Relaxed structures: CdZn3S3Se

Biaxial strain was applied to CdZn3S3Se in the (001) plane. Positive strain is tensile. Indices refer to the conventional cell of the ordered crystal (Pm). The atoms and the rest of the lattice relaxed, so that the only stress is the imposed one.

CdZn3S3Se (Pm), +0.5% biaxial strain in the (001) plane, relaxed in PBEsol (VASP):
{"group": "Pm", "cell": {"a": 6.469, "b": 3.923, "c": 6.76, "beta": 90.06}, "sites": [["Cd", "1b", 0.5096, 0.5, 0.8354], ["S", "1a", 0.3634, 0, 0.653], ["S", "1b", 0.3663, 0.5, 0.1814], ["S", "1b", 0.8991, 0.5, 0.8328], ["Se", "1a", 0.8655, 0, 0.332], ["Zn", "1a", 0.0051, 0, 0.67], ["Zn", "1a", 0.4848, 0, 0.3326], ["Zn", "1b", 0.006, 0.5, 0.1628]]}

CdZn3S3Se (Pm), +1% biaxial strain in the (001) plane, relaxed in PBEsol (VASP):
{"group": "Pm", "cell": {"a": 6.501, "b": 3.942, "c": 6.729, "beta": 90.07}, "sites": [["Cd", "1b", 0.5104, 0.5, 0.8353], ["S", "1a", 0.363, 0, 0.6546], ["S", "1b", 0.3658, 0.5, 0.1827], ["S", "1b", 0.8988, 0.5, 0.8314], ["Se", "1a", 0.8651, 0, 0.3306], ["Zn", "1a", 0.0055, 0, 0.6697], ["Zn", "1a", 0.4849, 0, 0.3328], ["Zn", "1b", 0.0065, 0.5, 0.1627]]}

CdZn3S3Se (Pm), +1.5% biaxial strain in the (001) plane, relaxed in PBEsol (VASP):
{"group": "Pm", "cell": {"a": 6.533, "b": 3.962, "c": 6.699, "beta": 90.08}, "sites": [["Cd", "1b", 0.5112, 0.5, 0.8351], ["S", "1a", 0.3627, 0, 0.6562], ["S", "1b", 0.3654, 0.5, 0.1838], ["S", "1b", 0.8986, 0.5, 0.8302], ["Se", "1a", 0.8645, 0, 0.3293], ["Zn", "1a", 0.006, 0, 0.6694], ["Zn", "1a", 0.4848, 0, 0.333], ["Zn", "1b", 0.0069, 0.5, 0.1629]]}

CdZn3S3Se (Pm), +1.5% biaxial strain in the (001) plane, other dimensions held, relaxed in PBEsol (VASP):
{"group": "Pm", "cell": {"a": 6.533, "b": 3.962, "c": 6.791, "beta": 90.04}, "sites": [["Cd", "1b", 0.5094, 0.5, 0.835], ["S", "1a", 0.3633, 0, 0.6538], ["S", "1b", 0.3662, 0.5, 0.1819], ["S", "1b", 0.8986, 0.5, 0.8322], ["Se", "1a", 0.8657, 0, 0.3314], ["Zn", "1a", 0.0056, 0, 0.67], ["Zn", "1a", 0.4848, 0, 0.3329], ["Zn", "1b", 0.0063, 0.5, 0.1627]]}
